Relaxed structures: SiGe

Films of SiGe with (001) faces were cut to different thicknesses. Hydrogen caps every broken bond. Indices refer to the conventional cell of the ordered crystal (C2/c). On the cubic axes of the simpler crystal in which Si and Ge aren't told apart, (001) is of the type {110}. The in-plane lattice was held at the bulk's, and all atoms relaxed.

SiGe (C2/c), relaxed in r2SCAN:
{"group": "C2/c", "cell": {"a": 9.583, "b": 6.8, "c": 6.787, "beta": 134.79}, "sites": [["Ge", "8f", 0.1052, 0.1057, 0.5063], ["Si", "8f", 0.0967, 0.4044, 0.6988]]}

SiGe (C2/c), relaxed in PBEsol:
{"group": "C2/c", "cell": {"a": 9.527, "b": 6.76, "c": 6.751, "beta": 134.78}, "sites": [["Ge", "8f", 0.1071, 0.1074, 0.5065], ["Si", "8f", 0.0977, 0.4032, 0.7012]]}

The (001) surface of SiGe (C2/c), 4.8 Å film, hydrogen-capped, relaxed in r2SCAN:
16
Lattice="5.8746 0.0005 0 -1.9398 5.5451 0 0 0 19.0212" pbc="T T F"
H -0.955 4.921 6.23
H 1.349 4.265 6.496
H -0.213 1.192 7.09
Si 0.152 4.782 7.21
H 2.183 2.535 7.64
Ge 2.672 1.247 8.312
Ge 5.055 1.332 8.49
Si -0.423 3.618 9.13
Si 3.578 4.947 9.891
Ge 1.551 3.818 10.531
Ge 2.258 1.541 10.709
H 3.635 1.505 11.381
Si 0.552 0.329 11.811
H 1.219 4.344 11.931
H -0.331 1.289 12.525
H -0.891 4.876 12.791

The (001) surface of SiGe (C2/c), 4.8 Å film, hydrogen-capped, relaxed in PBEsol:
16
Lattice="5.8406 0.0001 0 -1.9289 5.5129 0 0 0 19.0212" pbc="T T F"
H -0.985 4.895 6.221
H 1.349 4.235 6.485
H -0.184 1.165 7.077
Si 0.139 4.756 7.204
H 2.13 2.57 7.66
Ge 2.636 1.255 8.309
Ge 5.032 1.323 8.484
Si -0.419 3.598 9.131
Si 3.558 4.921 9.89
Ge 1.539 3.801 10.537
Ge 2.266 1.517 10.712
H 3.675 1.474 11.361
Si 0.555 0.316 11.817
H 1.184 4.339 11.945
H -0.337 1.287 12.536
H -0.872 4.814 12.8

The (001) surface of SiGe (C2/c), 7.2 Å film, hydrogen-capped, relaxed in r2SCAN:
20
Lattice="5.8746 0.0005 0 -1.9398 5.5451 0 0 0 21.4173" pbc="T T F"
H -0.886 4.992 6.299
H 1.442 4.399 6.527
H -0.274 1.342 6.939
Si 0.237 4.866 7.263
H 2.145 2.611 7.733
Ge 2.707 1.34 8.382
Ge 5.092 1.415 8.384
Si -0.339 3.659 9.154
Si 3.623 5.008 9.74
Ge 1.62 3.923 10.604
Ge 2.328 1.613 10.814
Si 0.325 0.528 11.678
Si 4.287 1.877 12.263
Ge -1.144 4.121 13.033
Ge 1.241 4.196 13.035
H 1.803 2.925 13.684
Si 3.711 0.67 14.154
H 4.222 4.194 14.478
H 2.506 1.137 14.891
H 4.834 0.544 15.118

The (001) surface of SiGe (C2/c), 7.2 Å film, hydrogen-capped, relaxed in PBEsol:
20
Lattice="5.8406 0.0001 0 -1.9289 5.5129 0 0 0 21.4173" pbc="T T F"
H -0.934 4.953 6.315
H 1.426 4.357 6.52
H -0.247 1.325 6.927
Si 0.213 4.828 7.273
H 2.085 2.64 7.746
Ge 2.667 1.345 8.376
Ge 5.066 1.399 8.381
Si -0.338 3.626 9.175
Si 3.602 4.973 9.739
Ge 1.606 3.915 10.611
Ge 2.318 1.588 10.806
Si 0.322 0.531 11.678
Si 4.263 1.878 12.242
Ge -1.141 4.105 13.037
Ge 1.258 4.158 13.041
H 1.839 2.863 13.672
Si 3.711 0.676 14.144
H 4.172 4.178 14.49
H 2.499 1.147 14.897
H 4.859 0.551 15.103

The (001) surface of SiGe (C2/c), 9.6 Å film, hydrogen-capped, relaxed in r2SCAN:
24
Lattice="5.8746 0.0005 0 -1.9398 5.5451 0 0 0 23.8134" pbc="T T F"
H -0.947 4.901 6.317
H 1.384 4.319 6.525
H -0.262 1.289 6.968
Si 0.189 4.799 7.27
H 2.13 2.567 7.647
Ge 2.672 1.304 8.322
Ge 5.059 1.364 8.397
Si -0.382 3.611 9.183
Si 3.576 4.952 9.762
Ge 2.305 1.568 10.745
Ge 1.573 3.872 10.662
Si 0.329 0.481 11.677
Si 4.282 1.844 12.136
Ge -1.219 4.068 13.068
Ge 1.198 4.139 13.152
Si 3.496 0.841 14.052
Si 1.598 2.206 14.63
Ge 5.494 1.056 15.416
Ge 4.286 4.328 15.492
H -0.217 4.233 16.167
Si 2.531 3.138 16.543
H 5.24 1.553 16.845
H 1.683 4.107 17.289
H 3.001 2.099 17.496

The (001) surface of SiGe (C2/c), 9.6 Å film, hydrogen-capped, relaxed in PBEsol:
24
Lattice="5.8406 0.0001 0 -1.9289 5.5129 0 0 0 23.8134" pbc="T T F"
H -0.998 4.863 6.343
H 1.359 4.263 6.526
H -0.214 1.277 6.978
Si 0.162 4.759 7.289
H 2.08 2.598 7.65
Ge 2.64 1.311 8.31
Ge 5.039 1.355 8.41
Si -0.385 3.586 9.22
Si 3.562 4.934 9.791
Ge 2.305 1.549 10.734
Ge 1.563 3.869 10.673
Si 0.347 0.502 11.708
Si 4.274 1.859 12.106
Ge -1.225 4.053 13.079
Ge 1.21 4.119 13.141
Si 3.484 0.845 14.023
Si 1.586 2.188 14.594
Ge 5.458 1.057 15.403
Ge 4.28 4.291 15.503
H -0.161 4.187 16.163
Si 2.513 3.091 16.524
H 5.19 1.587 16.835
H 1.649 4.057 17.287
H 2.994 2.031 17.47
